Sr2Sc2O5 (P4/mmm)

Sr2Sc2O5 was derived from Ba2Lu2O5 (P4/mmm) by replacing Ba by Sr, then replacing Lu by Sc.

Method
HSE06: hybrid DFT (our DFT code), gave the structure
r2SCAN: meta-GGA DFT (our DFT code), relaxed for itself
SevenNet-l3i5+D3(BJ): machine-learned potential, relaxed for itself

Computing times, on virtual CPUs of a shared AMD EPYC server
Method | k-points | One run
HSE06 (our DFT code) | 7×7×4 | 43 s on 2 CPUs
r2SCAN (our DFT code) | 7×7×4 | 30 s on 1 CPU
v2-sregTM (VASP) | 7×7×4 | not given
MS2 (VASP) | 7×7×4 | not given
HISS (our DFT code) | 4×4×2 | 37 s on 1 CPU
HSE06+BSE (VASP) | 6×6×3 | not given
SevenNet-l3i5+D3(BJ) | n/a | under 1 s on 1 CPU
One run is the wall time to compute the 9-atom cell from scratch, at fixed geometry with those k-points, plus any analysis of its bands, orbitals and charges, which differs between methods. Semilocal runs correct the energies, forces and stresses of HISS (our DFT code) for a coarse k-mesh, and a single run's time leaves them out. The time of a method with +BSE in its name includes its semilocal bands and screening, but not the run whose gap it borrows.

A machine-learned potential finds that this structure, once disturbed, distorts and gains at least 13 meV per atom.

Structure
data_Sr2Sc2O5
_symmetry_space_group_name_H-M 'P4/mmm'
_symmetry_Int_Tables_number 123
_cell_length_a 4.062
_cell_length_b 4.062
_cell_length_c 7.852
_cell_angle_alpha 90
_cell_angle_beta 90
_cell_angle_gamma 90
loop_
_atom_site_label
_atom_site_fract_x
_atom_site_fract_y
_atom_site_fract_z
O1 0.5 0.5 0
O2 0 0.5 0.2911
Sr1 0 0 0
Sr2 0 0 0.5
Sc1 0.5 0.5 0.2489

Sc has 5 O at 1.95 to 2.06 Å.

Stability
At 0 K, PBEsol in our DFT code finds it unstable, with imaginary vibration at the zone centre (down to 46i cm⁻¹).

Properties
Property | Method and value
Band gap (eV) | HSE06 gives 3.50, r2SCAN gives 2.48
Formation energy (eV/atom) | HSE06 gives −3.252, r2SCAN gives −3.419, SevenNet-l3i5+D3(BJ) gives −3.239
Volume per atom (Å³) | HSE06 gives 14.40, r2SCAN gives 14.43, SevenNet-l3i5+D3(BJ) gives 14.48
Bulk modulus (GPa) | SevenNet-l3i5+D3(BJ) gives 117
Harmonic-mean electron mass (m_e) | HSE06 gives 0.754, r2SCAN gives 0.760
Shear modulus (GPa) | SevenNet-l3i5+D3(BJ) gives 33

In HSE06 the gap is direct. Excitons were added by the Bethe-Salpeter equation (HSE06+BSE, in VASP), on r2SCAN bands moved rigidly to the gap of HSE06. The equation's k-mesh and limited bands can put its refractive index 5% off, or 10% near the absorption edge. HSE06's gap is often 1 to 3 eV too narrow in a wide-gap crystal, and about 1 eV in a thin film, which puts the excitons too low by as much, and an index up to 15% too high. In HSE06+BSE, the mean refractive index at 589 nm is 2.07.